Relaxed structures: NbW2MoSe8

In NbW2MoSe8, one Se atom in 16 (site 1 of 4) was replaced by P, S or Cl. All runs used one cell of 24 atoms, in which the atoms and the lattice relaxed.

P substituting for Se (site 1 of 4) in NbW2MoSe8 (Pmm2), 1 in 16, relaxed in r2SCAN+D3(BJ) (VASP):
24
Lattice="-6.691 0 0 3.3455 -0.0016 5.7944 0 12.7586 -0.0034" pbc="T T T"
Mo -3.347 12.739 0.93
Mo 0.002 12.739 0.93
Se -3.337 4.772 0.969
Se -0.008 4.772 0.969
Se -3.35 8.051 0.963
Se 0.004 8.051 0.963
Se -5.018 1.625 1.907
Se -1.673 1.62 1.911
W -1.673 6.415 1.93
Se -5.018 11.099 1.914
Se -1.673 11.102 1.906
W -5.018 6.416 1.963
Se 1.673 4.721 3.862
Se -1.673 4.772 3.852
P 1.673 7.887 3.862
Se -1.673 8.049 3.866
Nb -1.673 12.74 3.897
Nb 1.673 12.754 3.894
Se -3.343 1.675 4.849
Se -0.003 1.675 4.849
W -3.373 6.416 4.812
W 0.028 6.416 4.812
Se -3.354 11.047 4.838
Se 0.008 11.047 4.838

P substituting for Se (site 1 of 4) in NbW2MoSe8 (Pmm2), 1 in 16, relaxed in PBE+D3(BJ) (GPAW):
24
Lattice="-6.6268 0 0 3.3134 -0.0044 5.7415 0 12.4594 -0.0096" pbc="T T T"
Mo -3.316 12.439 0.923
Mo 0.003 12.439 0.923
Se -3.308 4.596 0.959
Se -0.005 4.596 0.959
Se -3.318 7.917 0.955
Se 0.004 7.917 0.955
Se -1.657 1.642 1.89
Se -4.97 1.65 1.884
W -4.97 6.264 1.945
W -1.657 6.258 1.914
Se -4.97 10.776 1.891
Se -1.657 10.783 1.879
Nb 1.657 -0.001 3.842
Se -1.657 4.593 3.82
Se 1.657 4.552 3.827
P 1.657 7.784 3.83
Se -1.657 7.915 3.833
Nb -1.657 12.439 3.84
Se -3.31 1.687 4.803
Se -0.004 1.687 4.803
W -3.339 6.26 4.769
W 0.026 6.26 4.769
Se -3.328 10.734 4.78
Se 0.014 10.734 4.78

S substituting for Se (site 1 of 4) in NbW2MoSe8 (Pmm2), 1 in 16, relaxed in r2SCAN+D3(BJ) (VASP):
24
Lattice="-6.6671 0 0 3.3335 -0.0015 5.7734 0 12.8661 -0.0034" pbc="T T T"
Mo -3.336 12.859 0.932
Mo 0.003 12.859 0.932
Se -3.336 4.808 0.958
Se 0.003 4.808 0.958
Se -3.335 8.105 0.96
Se 0.001 8.105 0.96
Se -5 1.641 1.903
Se -1.667 1.639 1.904
W -5 6.454 1.945
W -1.667 6.454 1.922
Se -5 11.211 1.902
Se -1.667 11.215 1.9
Se -1.667 4.807 3.849
Se 1.667 4.768 3.847
S 1.667 7.943 3.848
Se -1.667 8.103 3.849
Nb -1.667 12.858 3.88
Nb 1.667 12.861 3.879
Se -3.333 1.688 4.831
Se -0.001 1.688 4.831
W -3.354 6.453 4.798
W 0.02 6.453 4.798
Se -3.336 11.164 4.825
Se 0.002 11.164 4.825

S substituting for Se (site 1 of 4) in NbW2MoSe8 (Pmm2), 1 in 16, relaxed in PBE+D3(BJ) (GPAW):
24
Lattice="-6.6109 0 0 3.3055 -0.001 5.7269 0 12.5789 -0.0022" pbc="T T T"
Mo -3.309 12.573 0.934
Mo 0.003 12.573 0.934
Se -3.308 4.641 0.952
Se 0.003 4.641 0.952
Se -3.306 7.98 0.953
Se 0.001 7.98 0.953
Se -4.958 1.665 1.887
Se -1.653 1.662 1.888
W -4.958 6.309 1.93
W -1.653 6.309 1.908
Se -4.958 10.904 1.888
Se -1.653 10.91 1.885
Se -1.653 4.641 3.821
Se 1.653 4.604 3.818
S 1.653 7.817 3.818
Se -1.653 7.979 3.819
Nb -1.653 12.573 3.838
Nb 1.653 12.576 3.834
Se -3.305 1.702 4.791
Se -0.001 1.702 4.791
W -3.324 6.309 4.761
W 0.019 6.309 4.761
Se -3.308 10.867 4.786
Se 0.003 10.867 4.786

Cl substituting for Se (site 1 of 4) in NbW2MoSe8 (Pmm2), 1 in 16, relaxed in r2SCAN+D3(BJ) (VASP):
24
Lattice="-6.6597 0 0 3.3299 -0.0003 5.7691 0 12.7117 -0.0007" pbc="T T T"
Se -3.344 4.702 0.952
Se 0.014 4.702 0.952
Se -3.325 8.034 0.964
Se -0.005 8.034 0.964
Mo -3.331 12.706 0.951
Mo 0.001 12.706 0.951
Se -4.995 1.649 1.902
Se -1.665 1.65 1.901
W -4.995 6.369 1.908
W -1.665 6.362 1.921
Se -4.995 11.052 1.902
Se -1.665 11.055 1.901
Se 1.665 4.722 3.846
Cl 1.665 7.932 3.846
Se -1.665 8.032 3.84
Se -1.665 4.703 3.862
Nb -1.665 12.707 3.857
Nb 1.665 12.707 3.857
Se -3.33 1.679 4.83
Se 0 1.679 4.83
W -3.318 6.369 4.815
W -0.011 6.369 4.815
Se -3.331 11.021 4.828
Se 0.001 11.021 4.828

Cl substituting for Se (site 1 of 4) in NbW2MoSe8 (Pmm2), 1 in 16, relaxed in PBE+D3(BJ) (GPAW):
24
Lattice="-6.6016 0 0 3.3008 -0.0002 5.7174 0 12.4955 -0.0004" pbc="T T T"
Mo -3.302 -0.001 0.943
Mo 0.001 -0.001 0.943
Se -3.315 4.568 0.946
Se 0.014 4.568 0.946
Se -3.297 7.947 0.956
Se -0.004 7.947 0.956
Se -4.951 1.671 1.883
Se -1.65 1.673 1.883
W -4.951 6.259 1.9
W -1.65 6.251 1.906
Se -4.951 10.822 1.884
Se -1.65 10.825 1.883
Nb -1.65 0 3.82
Nb 1.65 0 3.819
Se -1.65 4.57 3.829
Se 1.65 4.578 3.813
Cl 1.65 7.827 3.813
Se -1.65 7.945 3.808
Se -3.301 1.7 4.785
Se 0 1.7 4.785
W -3.296 6.258 4.77
W -0.005 6.258 4.77
Se -3.302 10.793 4.783
Se 0.001 10.793 4.783
